Computed properties of CsZn2GaSe4 (I222)

CsZn2GaSe4 was modelled from CsHg2GaSe4 (I222) by replacing Hg by Zn.

Method
Our DFT code relaxed the cell in r2SCAN, with our DFT code's soft PAW datasets, plane waves to 500 eV, Gaussian smearing of 0.02 eV. A copy was also relaxed with the hybrid HSE06 (our DFT code), PBEsol (our DFT code) and optB86b-vdW+U (VASP; U = 7.5 eV on Zn d).

Computing times, on virtual CPUs of a shared AMD EPYC server
Method | k-points | One run
r2SCAN (our DFT code) | 5×5×5 | 96 s on 1 CPU
PBEsol (our DFT code) | 5×5×5 | 71 s on 1 CPU
optB86b-vdW+U (VASP) | 5×5×5 | not given
r2SCAN+D3(BJ)-ATM (our DFT code) | 5×5×5 | 52 s on 1 CPU
TM (VASP) | 5×5×5 | not given
DD-r2SCANH (VASP) | 3×3×3 | not given
HSE06 (our DFT code) | 3×3×3 | 2.1 min on 1 CPU
One run is the wall time to compute the 8-atom cell from scratch, at fixed geometry with those k-points, plus any analysis of its bands, orbitals and charges, which differs between methods. One run of DD-r2SCANH (VASP) leaves out the run for its permittivity. Semilocal runs correct the energies, forces and stresses of HSE06 (our DFT code) for a coarse k-mesh, and a single run's time leaves them out.

A machine-learned potential finds that this structure, once disturbed, distorts and gains at least 93 meV per atom. The HSE06 k-mesh is coarse, which can put its gap about 0.05 eV off.

Structure
{"space_group": "I222 (No. 23)", "abc_angstrom": [6.396, 8.469, 9.231], "angles": [90, 90, 90], "sites": [["Ga", "2c", 0, 0, 0.5], ["Se", "8k", 0.2184, 0.1651, 0.3477], ["Cs", "2a", 0, 0, 0], ["Zn", "4j", 0, 0.5, 0.1586]]}

Cs has 8 Se at 3.64 to 3.77 Å; Ga has 4 Se at 2.43 Å.

Properties
Property | r2SCAN | HSE06 | PBEsol | optB86b-vdW+U
Band gap (eV) | 2.23 | 2.72 | 1.70 | 1.46
Formation energy (eV/atom) | −0.813 | −0.809 | −0.634 | n/a
Volume per atom (Å³) | 31.25 | 32.19 | 29.51 | 29.51
Harmonic-mean electron mass (m_e) | 0.280 | 0.273 | 0.246 | n/a
Harmonic-mean hole mass (m_e) | 1.11 | 1.12 | 0.90 | n/a
Mean electronic permittivity | 4.73 | n/a | 5.68 | n/a

In r2SCAN the gap is direct; the valence edge is mainly Se p. The hybrid DD-r2SCANH in the program VASP disagrees on the band gap, giving 3.45 eV.

Stability
At 0 K, r2SCAN finds it unstable, with imaginary vibration at the zone centre (down to 35i cm⁻¹).